Relaxed structures: BN

The outermost plane of B on both faces of a (110) film of BN was replaced by Al, Ga or In. The film has 14 atoms in its cell. They relaxed, at the in-plane lattice that an earlier step gave it.

A (110) film of BN, about 9 Å thick, relaxed in PBE (VASP):
14
Lattice="3.6228 0 0 0 2.5617 0 0 0 20.691" pbc="T T F"
N 0.979 0 6.501
B 1.643 1.281 6.717
B 0.01 0 7.725
N 2.753 1.281 7.749
N 0.921 0 9.064
B 1.823 1.281 9.075
B 0.022 0 10.346
N 2.739 1.281 10.346
N 0.921 0 11.627
B 1.823 1.281 11.616
N 2.753 1.281 12.942
B 0.01 0 12.966
B 1.643 1.281 13.974
N 0.979 0 14.19

A (110) film of BN, about 9 Å thick, with Al for the outermost B, relaxed in PBE (VASP):
14
Lattice="3.6228 0 0 0 2.5617 0 0 0 20.6875" pbc="T T F"
N 0.586 0 6.22
Al 1.853 1.281 6.237
B 0.031 0 7.753
N 2.788 1.281 7.84
N 0.972 0 9.046
B 1.867 1.281 9.069
B 0.052 0 10.344
N 2.773 1.281 10.344
N 0.972 0 11.642
B 1.867 1.281 11.618
N 2.788 1.281 12.847
B 0.031 0 12.934
N 0.586 0 14.467
Al 1.853 1.281 14.451

A (110) film of BN, about 9 Å thick, with Ga for the outermost B, relaxed in PBE (VASP):
14
Lattice="3.6228 0 0 0 2.5617 0 0 0 20.6875" pbc="T T F"
Ga 1.94 1.281 6.112
N 0.511 0 6.21
B 0.025 0 7.765
N 2.791 1.281 7.854
N 0.971 0 9.045
B 1.862 1.281 9.067
B 0.049 0 10.344
N 2.771 1.281 10.344
N 0.971 0 11.642
B 1.862 1.281 11.621
N 2.791 1.281 12.834
B 0.025 0 12.923
N 0.511 0 14.478
Ga 1.94 1.281 14.576

A (110) film of BN, about 9 Å thick, with In for the outermost B, relaxed in PBE (VASP):
14
Lattice="3.6228 0 0 0 2.5617 0 0 0 20.6875" pbc="T T F"
In 2.24 1.281 5.639
N 0.485 0 6.282
B 3.594 0 7.794
N 2.734 1.281 7.849
N 0.917 0 9.052
B 1.805 1.281 9.053
B 3.618 0 10.344
N 2.719 1.281 10.344
N 0.917 0 11.636
B 1.805 1.281 11.635
N 2.734 1.281 12.839
B 3.594 0 12.894
N 0.485 0 14.405
In 2.24 1.281 15.049
